Relaxed structures: BaZrPb2Se7

Hydrostatic pressure was applied to BaZrPb2Se7. The atoms and the lattice relaxed at each pressure.

BaZrPb2Se7 (Imma), at 1.5 GPa, relaxed in PBEsol (GPAW):
{"group": "Imma", "cell": {"a": 8.541, "b": 9.453, "c": 15.869}, "sites": [["Ba", "4d", 0.25, 0.25, 0.75], ["Pb", "4b", 0, 0, 0.5], ["Pb", "4c", 0.25, 0.25, 0.25], ["Se", "4e", 0, 0.25, 0.114], ["Se", "4e", 0, 0.25, 0.6055], ["Se", "4e", 0, 0.25, 0.9151], ["Se", "16j", 0.229, 0.0451, 0.1141], ["Zr", "4a", 0, 0, 0]]}

BaZrPb2Se7 (Imma), at 3 GPa, relaxed in PBEsol (GPAW):
{"group": "Imma", "cell": {"a": 8.409, "b": 9.356, "c": 15.792}, "sites": [["Ba", "4d", 0.25, 0.25, 0.75], ["Pb", "4b", 0, 0, 0.5], ["Pb", "4c", 0.25, 0.25, 0.25], ["Se", "4e", 0, 0.25, 0.1136], ["Se", "4e", 0, 0.25, 0.6049], ["Se", "4e", 0, 0.25, 0.9145], ["Se", "16j", 0.2316, 0.0428, 0.1151], ["Zr", "4a", 0, 0, 0]]}

BaZrPb2Se7 (Imma), at 4.5 GPa, relaxed in PBEsol (GPAW):
{"group": "Imma", "cell": {"a": 8.29, "b": 9.274, "c": 15.717}, "sites": [["Ba", "4d", 0.25, 0.25, 0.75], ["Pb", "4b", 0, 0, 0.5], ["Pb", "4c", 0.25, 0.25, 0.25], ["Se", "4e", 0, 0.25, 0.113], ["Se", "4e", 0, 0.25, 0.6042], ["Se", "4e", 0, 0.25, 0.914], ["Se", "16j", 0.234, 0.0408, 0.1161], ["Zr", "4a", 0, 0, 0]]}
